Ac4Cd4AsP3O4 (I4mm)

Ac4Cd4AsP3O4 was built from AcZnPO (P4/nmm) by replacing Zn by Cd, then replacing 25% of the P by As in an ordered pattern.

VASP relaxed the cell in r2SCAN, with PBE PAW potentials (O, P, As, Cd, Ac), a 520 eV cutoff, Gaussian smearing of 0.02 eV. That geometry also served for the hybrid HSE06 (VASP). A copy was also relaxed with PBEsol (VASP).

Computing times, on virtual CPUs of a shared Intel Xeon server
Method | k-points | One run
r2SCAN (VASP) | 4×4×4 | 4.5 min on 6 CPUs
PBEsol (VASP) | 4×4×4 | 2.9 min on 4 CPUs
TASK (VASP) | 4×4×4 | 5.8 min on 2 CPUs
rSCAN (VASP) | 4×4×4 | 11 min on 2 CPUs
HSE06 (VASP) | 2×2×2 | 4.3 min on 8 CPUs
DD-r2SCANH (VASP) | 2×2×2 | 4.4 min on 8 CPUs
One run is the wall time to compute the 16-atom cell from scratch, at fixed geometry with those k-points, plus any analysis of its bands, orbitals and charges, which differs between methods. One run of DD-r2SCANH (VASP) leaves out the run for its permittivity.

Spin-orbit coupling is left out of the properties listed below, though the crystal holds Ac. The formation energy's elemental references include orthorhombic P.

Band gap (eV): r2SCAN gives 1.60, HSE06 gives 1.95, PBEsol gives 1.11
Formation energy (eV/atom): r2SCAN gives −2.014, PBEsol gives −1.831
Volume per atom (Å³): r2SCAN gives 21.53, PBEsol gives 20.65
Harmonic-mean electron mass (m_e): r2SCAN gives 0.282, PBEsol gives 0.271

In r2SCAN the gap is direct in this ordered cell; the valence edge is mainly P p and As p; the conduction edge is mainly Cd s.

At 0 K, the machine-learned potential SevenNet-0 finds no imaginary vibration in a supercell of 64 atoms.

The crystal is tetragonal (I4mm). Its primitive cell in POSCAR format:
Ac4Cd4AsP3O4
1.0
-4.2798 4.2798 0
-4.2798 -4.2798 0
4.2798 0 9.4037
O As P Cd Ac
4 1 3 4 4
Direct
0.2497 0.2497 0.499
0.7493 0.7493 0.499
0.2497 0.7493 0.499
0.7493 0.2497 0.499
0.159 0.159 0.818
0.6629 0.6629 0.8257
0.3388 0.8388 0.1777
0.8388 0.3388 0.1777
0.9997 0.9997 0.0024
0.5027 0.5027 0.0024
0.9997 0.5027 0.0024
0.5027 0.9997 0.0024
0.9328 0.9328 0.3656
0.4325 0.4325 0.3651
0.5661 0.0661 0.6322
0.0661 0.5661 0.6322